Relaxed structures: B8N7P

In B8N7P, every P atom was replaced by As or Sb. Each began in the structure of B8N7P, and the atoms and the lattice relaxed within its symmetry.

B8N7P (Fmm2), unstable to distortion according to a learned potential, relaxed in LDA (CP2K):
{"group": "Fmm2", "cell": {"a": 5.171, "b": 13.211, "c": 8.957}, "sites": [["B", "4a", 0, 0, 0.3745], ["B", "4a", 0, 0, 0.8949], ["B", "8b", 0.25, 0.25, 0.1256], ["B", "8c", 0, 0.2494, 0.8753], ["B", "8d", 0.2195, 0, 0.1144], ["N", "4a", 0, 0, 0.2085], ["N", "8b", 0.25, 0.25, 0.2922], ["N", "8c", 0, 0.2489, 0.0421], ["N", "8d", 0.2491, 0, 0.4576], ["P", "4a", 0, 0, 0.7079]]}

B8N7As (Fmm2), unstable to distortion according to a learned potential, relaxed in LDA (CP2K):
{"group": "Fmm2", "cell": {"a": 5.213, "b": 13.244, "c": 9.03}, "sites": [["As", "4a", 0, 0, 0.7078], ["B", "4a", 0, 0, 0.3745], ["B", "4a", 0, 0, 0.8985], ["B", "8b", 0.25, 0.25, 0.1257], ["B", "8c", 0, 0.2494, 0.8753], ["B", "8d", 0.214, 0, 0.1125], ["N", "4a", 0, 0, 0.2083], ["N", "8b", 0.25, 0.25, 0.2923], ["N", "8c", 0, 0.2487, 0.0421], ["N", "8d", 0.2493, 0, 0.4576]]}

B8N7Sb (Fmm2), unstable to distortion according to a learned potential, relaxed in LDA (CP2K):
{"group": "Fmm2", "cell": {"a": 5.324, "b": 13.311, "c": 9.221}, "sites": [["B", "4a", 0, 0, 0.3747], ["B", "4a", 0, 0, 0.9069], ["B", "8b", 0.25, 0.25, 0.1254], ["B", "8c", 0, 0.2493, 0.8751], ["B", "8d", 0.2018, 0, 0.1087], ["N", "4a", 0, 0, 0.2083], ["N", "8b", 0.25, 0.25, 0.292], ["N", "8c", 0, 0.2485, 0.0418], ["N", "8d", 0.2497, 0, 0.458], ["Sb", "4a", 0, 0, 0.7081]]}
